Sn3TeS2Se3 (P3m1)

Sn3TeS2Se3 was built from Pt3TeS2Se3 (P3m1; itself made from PtSe2 by substitution) by replacing Pt by Sn.

Structure relaxed by r2SCAN+D3(BJ) in our DFT code. Relaxed separately: the hybrid HSE06+D3(BJ) (our DFT code) and rVV10 (our DFT code).

Computing times, on virtual CPUs of a shared Intel Xeon server
Method | k-points | One run
r2SCAN+D3(BJ) (our DFT code) | 9×9×2 | 2 min on 1 CPU
rVV10 (our DFT code) | 9×9×2 | 65 s on 1 CPU
MGGAC (VASP) | 9×9×2 | not given
r2SCAN+rVV10 (VASP) | 9×9×2 | not given
HSE06+D3(BJ) (our DFT code) | 9×9×2 | 1.8 min on 6 CPUs
One run is the wall time to compute the 9-atom cell from scratch, at fixed geometry with those k-points, plus any analysis of its bands, orbitals and charges, which differs between methods.

The formation energy's elemental references include the S8 molecule. HSE06+D3(BJ) (our DFT code): In tests on layered crystals, this functional made a layer's own lattice about 1% too small, and put the layers about 3% too close. HSE06+D3(BJ) tends to make a metal's bands too wide and its moments too large, so a GGA is often nearer to measurement. The density of states is a broadened average over interpolated bands, and can be 20% or more from the value at the Fermi level itself.

The crystal is trigonal (P3m1). Its primitive cell in extended XYZ format, in Å:
9
Lattice="3.8066 0 0 -1.9033 3.2966 0 0 0 18.7492" pbc="T T T"
S 0 0 4.865
S 1.903 1.099 7.691
Se 1.903 1.099 1.865
Se 0 0 10.708
Se 1.903 1.099 13.873
Te 0 0 17.147
Sn 0 2.198 0.287
Sn 0 2.198 6.279
Sn 0 2.198 12.283

At 0 K, r2SCAN+D3(BJ) finds no imaginary vibration at the zone centre.

Property | r2SCAN+D3(BJ) | HSE06+D3(BJ) | rVV10
Formation energy (eV/atom) | −0.411 | −0.420 | −0.304
Volume per atom (Å³) | 26.14 | 24.46 | 26.80
Bulk modulus (GPa) | n/a | n/a | 33
Density of states at E_F (states/eV per atom) | 0.14 | 0.09 | 0.22
Shear modulus (GPa) | n/a | n/a | 14
Highest phonon at Γ (cm⁻¹) | 323 | n/a | 288

It has no band gap in r2SCAN+D3(BJ), and the states at the Fermi level are mainly Te p and Se p. It has none in HSE06+D3(BJ) either.